Relaxed structures: Cu2P

In Cu2P, a fraction x of the Cu atoms was replaced by Ag. Every composition used one cell of 12 atoms with 8 of these sites, and the atoms and the lattice relaxed.

Cu2P (Fm-3m), relaxed in optB86b-vdW (VASP):
{"group": "Fm-3m", "cell": {"a": 5.469}, "sites": [["Cu", "8c", 0.25, 0.25, 0.25], ["P", "4a", 0, 0, 0]]}

Cu2P (Fm-3m), relaxed in r2SCAN-L (VASP):
{"group": "Fm-3m", "cell": {"a": 5.483}, "sites": [["Cu", "8c", 0.25, 0.25, 0.25], ["P", "4a", 0, 0, 0]]}

Cu2P (Fm-3m), relaxed in r2SCAN+SOC (our DFT code):
{"group": "Fm-3m", "cell": {"a": 5.445}, "sites": [["Cu", "8c", 0.25, 0.25, 0.25], ["P", "4a", 0, 0, 0]]}

Cu2P (Fm-3m), relaxed in HISS (our DFT code):
{"group": "Fm-3m", "cell": {"a": 5.47}, "sites": [["Cu", "8c", 0.25, 0.25, 0.25], ["P", "4a", 0, 0, 0]]}

Cu7AgP4 (P-43m), relaxed in PBEsol (our DFT code):
{"group": "P-43m", "cell": {"a": 5.489}, "sites": [["Ag", "1a", 0, 0, 0], ["Cu", "1b", 0.5, 0.5, 0.5], ["Cu", "3c", 0, 0.5, 0.5], ["Cu", "3d", 0, 0, 0.5], ["P", "4e", 0.2593, 0.2593, 0.7407]]}

Cu7AgP4 (P-43m), relaxed in HSE06 (our DFT code):
{"group": "P-43m", "cell": {"a": 5.568}, "sites": [["Ag", "1a", 0, 0, 0], ["Cu", "1b", 0.5, 0.5, 0.5], ["Cu", "3c", 0, 0.5, 0.5], ["Cu", "3d", 0, 0, 0.5], ["P", "4e", 0.2594, 0.2594, 0.7406]]}

CuAgP (F-43m), relaxed in r2SCAN (our DFT code):
{"group": "F-43m", "cell": {"a": 5.777}, "sites": [["Ag", "4c", 0.25, 0.25, 0.25], ["Cu", "4d", 0.25, 0.25, 0.75], ["P", "4a", 0, 0, 0]]}

CuAgP (F-43m), relaxed in PBEsol (our DFT code):
{"group": "F-43m", "cell": {"a": 5.718}, "sites": [["Ag", "4c", 0.25, 0.25, 0.25], ["Cu", "4d", 0.25, 0.25, 0.75], ["P", "4a", 0, 0, 0]]}

CuAgP (F-43m), relaxed in optB86b-vdW (VASP):
{"group": "F-43m", "cell": {"a": 5.783}, "sites": [["Ag", "4c", 0.25, 0.25, 0.25], ["Cu", "4d", 0.25, 0.25, 0.75], ["P", "4a", 0, 0, 0]]}

CuAgP (F-43m), relaxed in r2SCAN-L (VASP):
{"group": "F-43m", "cell": {"a": 5.821}, "sites": [["Ag", "4c", 0.25, 0.25, 0.25], ["Cu", "4d", 0.25, 0.25, 0.75], ["P", "4a", 0, 0, 0]]}

CuAgP (F-43m), relaxed in r2SCAN+SOC (our DFT code):
{"group": "F-43m", "cell": {"a": 5.776}, "sites": [["Ag", "4c", 0.25, 0.25, 0.25], ["Cu", "4d", 0.25, 0.25, 0.75], ["P", "4a", 0, 0, 0]]}

CuAgP (F-43m), relaxed in HSE06 (our DFT code):
{"group": "F-43m", "cell": {"a": 5.803}, "sites": [["Ag", "4c", 0.25, 0.25, 0.25], ["Cu", "4d", 0.25, 0.25, 0.75], ["P", "4a", 0, 0, 0]]}

CuAgP (F-43m), relaxed in HISS (our DFT code):
{"group": "F-43m", "cell": {"a": 5.791}, "sites": [["Ag", "4c", 0.25, 0.25, 0.25], ["Cu", "4d", 0.25, 0.25, 0.75], ["P", "4a", 0, 0, 0]]}

CuAg7P4 (P-43m), relaxed in PBEsol (our DFT code):
{"group": "P-43m", "cell": {"a": 5.916}, "sites": [["Ag", "1b", 0.5, 0.5, 0.5], ["Ag", "3c", 0, 0.5, 0.5], ["Ag", "3d", 0, 0, 0.5], ["Cu", "1a", 0, 0, 0], ["P", "4e", 0.2381, 0.2381, 0.2381]]}

CuAg7P4 (P-43m), relaxed in HSE06 (our DFT code):
{"group": "P-43m", "cell": {"a": 6.006}, "sites": [["Ag", "1b", 0.5, 0.5, 0.5], ["Ag", "3c", 0, 0.5, 0.5], ["Ag", "3d", 0, 0, 0.5], ["Cu", "1a", 0, 0, 0], ["P", "4e", 0.2379, 0.2379, 0.2379]]}

Ag2P (Fm-3m), relaxed in r2SCAN (our DFT code):
{"group": "Fm-3m", "cell": {"a": 6.056}, "sites": [["Ag", "8c", 0.25, 0.25, 0.25], ["P", "4a", 0, 0, 0]]}

Ag2P (Fm-3m), relaxed in PBEsol (our DFT code):
{"group": "Fm-3m", "cell": {"a": 5.977}, "sites": [["Ag", "8c", 0.25, 0.25, 0.25], ["P", "4a", 0, 0, 0]]}

Ag2P (Fm-3m), relaxed in r2SCAN-L (VASP):
{"group": "Fm-3m", "cell": {"a": 6.1}, "sites": [["Ag", "8c", 0.25, 0.25, 0.25], ["P", "4a", 0, 0, 0]]}

Ag2P (Fm-3m), relaxed in r2SCAN+SOC (our DFT code):
{"group": "Fm-3m", "cell": {"a": 6.055}, "sites": [["Ag", "8c", 0.25, 0.25, 0.25], ["P", "4a", 0, 0, 0]]}

Ag2P (Fm-3m), relaxed in HSE06 (our DFT code):
{"group": "Fm-3m", "cell": {"a": 6.069}, "sites": [["Ag", "8c", 0.25, 0.25, 0.25], ["P", "4a", 0, 0, 0]]}

Ag2P (Fm-3m), relaxed in HISS (our DFT code):
{"group": "Fm-3m", "cell": {"a": 6.059}, "sites": [["Ag", "8c", 0.25, 0.25, 0.25], ["P", "4a", 0, 0, 0]]}
